Relaxed structures: SiC

In SiC, a fraction x of the Si atoms was replaced by Sn. Every composition used one cell of 8 atoms with 4 of these sites, and the atoms and the lattice relaxed.

SnSiC2 (P-4m2), relaxed in optB88-vdW (SIESTA):
{"group": "P-4m2", "cell": {"a": 3.355, "c": 4.798}, "sites": [["C", "2g", 0, 0.5, 0.2104], ["Si", "1a", 0, 0, 0], ["Sn", "1c", 0.5, 0.5, 0.5]]}
